Relaxed structures: Sc4In3N7

A uniaxial stress strained Sc4In3N7 along [010]. Positive strain is tensile. The atoms and the rest of the lattice relaxed, so that the only stress is the imposed one.

Sc4In3N7 (C2/m), -2% uniaxial strain along [010], relaxed in PBE:
{"group": "C2/m", "cell": {"a": 10.354, "b": 4.506, "c": 7.318, "beta": 98.44}, "sites": [["In", "2d", 0, 0.5, 0.5], ["In", "4i", 0.2162, 0, 0.6489], ["N", "2c", 0, 0, 0.5], ["N", "4i", 0.0655, 0.5, 0.2019], ["N", "4i", 0.1411, 0, 0.9403], ["N", "4i", 0.2176, 0.5, 0.6488], ["Sc", "4i", 0.0709, 0, 0.2117], ["Sc", "4i", 0.142, 0.5, 0.9306]]}

Sc4In3N7 (C2/m), -1% uniaxial strain along [010], relaxed in PBE:
{"group": "C2/m", "cell": {"a": 10.324, "b": 4.552, "c": 7.294, "beta": 98.47}, "sites": [["In", "2d", 0, 0.5, 0.5], ["In", "4i", 0.2161, 0, 0.6487], ["N", "2c", 0, 0, 0.5], ["N", "4i", 0.0658, 0.5, 0.2021], ["N", "4i", 0.1411, 0, 0.94], ["N", "4i", 0.2175, 0.5, 0.6487], ["Sc", "4i", 0.0709, 0, 0.2119], ["Sc", "4i", 0.1421, 0.5, 0.9306]]}

Sc4In3N7 (C2/m), +1% uniaxial strain along [010], relaxed in PBE:
{"group": "C2/m", "cell": {"a": 10.27, "b": 4.644, "c": 7.25, "beta": 98.5}, "sites": [["In", "2d", 0, 0.5, 0.5], ["In", "4i", 0.2159, 0, 0.6484], ["N", "2c", 0, 0, 0.5], ["N", "4i", 0.0663, 0.5, 0.2026], ["N", "4i", 0.141, 0, 0.9396], ["N", "4i", 0.2173, 0.5, 0.6485], ["Sc", "4i", 0.071, 0, 0.2124], ["Sc", "4i", 0.1422, 0.5, 0.9304]]}

Sc4In3N7 (C2/m), +2% uniaxial strain along [010], relaxed in PBE:
{"group": "C2/m", "cell": {"a": 10.245, "b": 4.69, "c": 7.229, "beta": 98.52}, "sites": [["In", "2d", 0, 0.5, 0.5], ["In", "4i", 0.2159, 0, 0.6483], ["N", "2c", 0, 0, 0.5], ["N", "4i", 0.0665, 0.5, 0.2028], ["N", "4i", 0.1409, 0, 0.9394], ["N", "4i", 0.2173, 0.5, 0.6485], ["Sc", "4i", 0.0711, 0, 0.2126], ["Sc", "4i", 0.1422, 0.5, 0.9303]]}

Sc4In3N7 (C2/m), +2% uniaxial strain along [010], relaxed in r2SCAN:
{"group": "C2/m", "cell": {"a": 10.182, "b": 4.66, "c": 7.18, "beta": 98.48}, "sites": [["In", "2d", 0, 0.5, 0.5], ["In", "4i", 0.2156, 0, 0.6478], ["N", "2c", 0, 0, 0.5], ["N", "4i", 0.0672, 0.5, 0.2046], ["N", "4i", 0.1412, 0, 0.938], ["N", "4i", 0.2167, 0.5, 0.6473], ["Sc", "4i", 0.0712, 0, 0.2134], ["Sc", "4i", 0.1423, 0.5, 0.9298]]}

Sc4In3N7 (C2/m), +2% uniaxial strain along [010], other dimensions held, relaxed in PBE:
{"group": "C2/m", "cell": {"a": 10.296, "b": 4.69, "c": 7.271, "beta": 98.48}, "sites": [["In", "2d", 0, 0.5, 0.5], ["In", "4i", 0.2158, 0, 0.6482], ["N", "2c", 0, 0, 0.5], ["N", "4i", 0.0665, 0.5, 0.2025], ["N", "4i", 0.1409, 0, 0.9396], ["N", "4i", 0.2173, 0.5, 0.6486], ["Sc", "4i", 0.0712, 0, 0.2122], ["Sc", "4i", 0.1421, 0.5, 0.9304]]}
